Computed properties of HfTi3Se8 (P1)

This crystal was built from HfO2 (P21/c) by replacing O by Se, then replacing 75% of the Hf by Ti in an ordered pattern.

How was it computed?
We optimised the atoms and lattice with plane-wave r2SCAN in our DFT code. We then ran the hybrid HSE06 (VASP) on the result. For comparison we relaxed it with PBEsol (our DFT code).

Computing times, on virtual CPUs of a shared AMD EPYC server
Method | k-points | One run
r2SCAN (our DFT code) | 4×4×4 | 3.3 min on 1 CPU
PBEsol (our DFT code) | 4×4×4 | 1.9 min on 1 CPU
SCAN (VASP) | 4×4×4 | not given
MS0 (VASP) | 4×4×4 | not given
HSE06 (VASP) | 2×2×2 | not given
B1WC (VASP) | 2×2×2 | not given
One run is the wall time to compute the 12-atom cell from scratch, at fixed geometry with those k-points, plus any analysis of its bands, orbitals and charges, which differs between methods.

Where are the atoms?
The crystal is triclinic (P1). Its primitive cell in POSCAR format:
HfTi3Se8
1.0
6.2731 0.0019 0.0053
0.0021 6.4217 -0.0034
-1.0451 -0.0043 6.4447
Se Ti Hf
8 3 1
Direct
0.0777 0.729 0.5057
0.9298 0.2716 0.4883
0.9322 0.2402 0.9961
0.0727 0.7635 0.0162
0.4136 0.1504 0.6644
0.5741 0.8494 0.3266
0.5741 0.6409 0.8359
0.4237 0.3457 0.1654
0.2126 0.0658 0.2934
0.7849 0.5669 0.2063
0.2113 0.437 0.7964
0.7932 0.9396 0.7054

What is known of its stability?
At 0 K, r2SCAN finds no imaginary vibration at the zone centre. Its r2SCAN energy of mixing from HfSe2 and TiSe2 in the P21/c structure is +10 meV/atom.

What does the calculation predict?
Property | Method and value
Band gap (eV) | r2SCAN gives 0.17, HSE06 gives 0.64, PBEsol gives 0.00
Formation energy (eV/atom) | r2SCAN gives −1.169, PBEsol gives −1.038
Volume per atom (Å³) | r2SCAN gives 21.64, PBEsol gives 20.72
Bulk modulus (GPa) | PBEsol gives 64
Shear modulus (GPa) | PBEsol gives 31
Debye temperature from elasticity (K) | PBEsol gives 266